Computed properties of Ni3B (I-42m)

This crystal was derived from Fe3B (I-4) by replacing Fe by Ni.

The geometry is from PBEsol (420 eV cutoff) under symmetry constraints. Single-point runs followed with the hybrid HSE06. Values from the machine-learned potential MACE-MPA-0 and r2SCAN follow a separate relaxation.

Computing times, on virtual CPUs of a shared AMD EPYC server
Method | k-points | One run
PBEsol | 8×8×8 | 1.7 min on 1 CPU
r2SCAN | 8×8×8 | 89 s on 1 CPU
HSE06 | 8×8×8 | 2.1 min on 16 CPUs
MACE-MPA-0 | n/a | under 1 s on 1 CPU
One run is the wall time to compute the 16-atom cell from scratch, at fixed geometry with those k-points, plus any analysis of its bands, orbitals and charges, which differs between methods.

The properties listed below are for a state with no moment on Ni. HSE06 tends to make a metal's bands too wide and its moments too large, so a GGA is often nearer to measurement. The density of states is a broadened average over interpolated bands, and can be 20% or more from the value at the Fermi level itself.

Property | Method and value
Formation energy (eV/atom) | PBEsol gives −0.263, MACE-MPA-0 gives −0.217, r2SCAN gives −0.199
Volume per atom (Å³) | PBEsol gives 9.01, MACE-MPA-0 gives 9.33, r2SCAN gives 9.06
Bulk modulus (GPa) | MACE-MPA-0 gives 237
Density of states within 0.4 eV of E_F (states/eV per atom) | PBEsol gives 0.83, HSE06 gives 0.45, r2SCAN gives 0.80

It has no band gap in PBEsol, and the states at the Fermi level are mainly Ni d. It has none in HSE06 either.

A sample of this composition has been made, with a cell that fits Pnma (Shahbazi et al., 2018).

At 0 K, MACE-MPA-0 finds it unstable, with imaginary vibration at the zone centre (down to 57i cm⁻¹).

The crystal is tetragonal, I-42m (No. 121), with a = 8.323 Å, c = 4.160 Å. Its sites are B 8g (0.212, 1/2, 0); Ni 8f (0, 0.359, 0), 8i (0.096, 0.096, 0.242), 8i (0.299, 0.299, 0.221).